Relaxed structures: RuRhCo2

Biaxial strain was applied to RuRhCo2 in the (0001) plane. Positive strain is tensile. The atoms and the rest of the lattice relaxed, so that the only stress is the imposed one.

RuRhCo2 (P3m1), spin-polarized, relaxed in LDA (SIESTA):
{"group": "P3m1", "cell": {"a": 2.597, "c": 8.063}, "sites": [["Co", "1a", 0, 0, 0.113], ["Co", "1c", "2/3", "1/3", 0.8831], ["Rh", "1c", "2/3", "1/3", 0.3666], ["Ru", "1a", 0, 0, 0.6374]]}

RuRhCo2 (P3m1), -1.5% biaxial strain in the (0001) plane, spin-polarized, relaxed in PBEsol (GPAW):
{"group": "P3m1", "cell": {"a": 2.579, "c": 8.254}, "sites": [["Co", "1a", 0, 0, 0.1137], ["Co", "1c", "2/3", "1/3", 0.8823], ["Rh", "1c", "2/3", "1/3", 0.3682], ["Ru", "1a", 0, 0, 0.6358]]}

RuRhCo2 (P3m1), -1.5% biaxial strain in the (0001) plane, spin-polarized, relaxed in LDA (SIESTA):
{"group": "P3m1", "cell": {"a": 2.558, "c": 8.145}, "sites": [["Co", "1a", 0, 0, 0.113], ["Co", "1c", "2/3", "1/3", 0.8832], ["Rh", "1c", "2/3", "1/3", 0.3664], ["Ru", "1a", 0, 0, 0.6374]]}

RuRhCo2 (P3m1), -0.75% biaxial strain in the (0001) plane, spin-polarized, relaxed in PBEsol (GPAW):
{"group": "P3m1", "cell": {"a": 2.598, "c": 8.212}, "sites": [["Co", "1a", 0, 0, 0.1138], ["Co", "1c", "2/3", "1/3", 0.8822], ["Rh", "1c", "2/3", "1/3", 0.3682], ["Ru", "1a", 0, 0, 0.6358]]}

RuRhCo2 (P3m1), -0.75% biaxial strain in the (0001) plane, spin-polarized, relaxed in LDA (SIESTA):
{"group": "P3m1", "cell": {"a": 2.578, "c": 8.105}, "sites": [["Co", "1a", 0, 0, 0.113], ["Co", "1c", "2/3", "1/3", 0.8831], ["Rh", "1c", "2/3", "1/3", 0.3665], ["Ru", "1a", 0, 0, 0.6374]]}

RuRhCo2 (P3m1), +0.75% biaxial strain in the (0001) plane, spin-polarized, relaxed in PBEsol (GPAW):
{"group": "P3m1", "cell": {"a": 2.638, "c": 8.128}, "sites": [["Co", "1a", 0, 0, 0.1139], ["Co", "1c", "2/3", "1/3", 0.8821], ["Rh", "1c", "2/3", "1/3", 0.3684], ["Ru", "1a", 0, 0, 0.6356]]}

RuRhCo2 (P3m1), +0.75% biaxial strain in the (0001) plane, spin-polarized, relaxed in LDA (SIESTA):
{"group": "P3m1", "cell": {"a": 2.617, "c": 8.021}, "sites": [["Co", "1a", 0, 0, 0.113], ["Co", "1c", "2/3", "1/3", 0.8831], ["Rh", "1c", "2/3", "1/3", 0.3667], ["Ru", "1a", 0, 0, 0.6373]]}

RuRhCo2 (P3m1), +1.5% biaxial strain in the (0001) plane, spin-polarized, relaxed in PBEsol (GPAW):
{"group": "P3m1", "cell": {"a": 2.657, "c": 8.086}, "sites": [["Co", "1a", 0, 0, 0.114], ["Co", "1c", "2/3", "1/3", 0.8821], ["Rh", "1c", "2/3", "1/3", 0.3685], ["Ru", "1a", 0, 0, 0.6354]]}

RuRhCo2 (P3m1), +1.5% biaxial strain in the (0001) plane, spin-polarized, relaxed in LDA (SIESTA):
{"group": "P3m1", "cell": {"a": 2.636, "c": 7.978}, "sites": [["Co", "1a", 0, 0, 0.113], ["Co", "1c", "2/3", "1/3", 0.8831], ["Rh", "1c", "2/3", "1/3", 0.3667], ["Ru", "1a", 0, 0, 0.6372]]}

RuRhCo2 (P3m1), +1.5% biaxial strain in the (0001) plane, other dimensions held, spin-polarized, relaxed in PBEsol (GPAW):
{"group": "P3m1", "cell": {"a": 2.657, "c": 8.17}, "sites": [["Co", "1a", 0, 0, 0.1141], ["Co", "1c", "2/3", "1/3", 0.8818], ["Rh", "1c", "2/3", "1/3", 0.3689], ["Ru", "1a", 0, 0, 0.6352]]}

RuRhCo2 (P3m1), +1.5% biaxial strain in the (0001) plane, other dimensions held, spin-polarized, relaxed in LDA (SIESTA):
{"group": "P3m1", "cell": {"a": 2.636, "c": 8.063}, "sites": [["Co", "1a", 0, 0, 0.1132], ["Co", "1c", "2/3", "1/3", 0.8827], ["Rh", "1c", "2/3", "1/3", 0.3671], ["Ru", "1a", 0, 0, 0.637]]}
